Relaxed structures: CeN

In CeN, every N atom was replaced by C, P or S. Each began in the structure of CeN, and the atoms and the lattice relaxed within its symmetry.

CeC (Fm-3m), unstable to distortion according to a learned potential, relaxed in PBEsol (VASP):
{"group": "Fm-3m", "cell": {"a": 5.124}, "sites": [["C", "4b", 0, 0, 0.5], ["Ce", "4a", 0, 0, 0]]}

CeC (Fm-3m), held on the lattice of CeN, relaxed in PBEsol (VASP):
{"group": "Fm-3m", "cell": {"a": 4.988}, "sites": [["C", "4b", 0, 0, 0.5], ["Ce", "4a", 0, 0, 0]]}
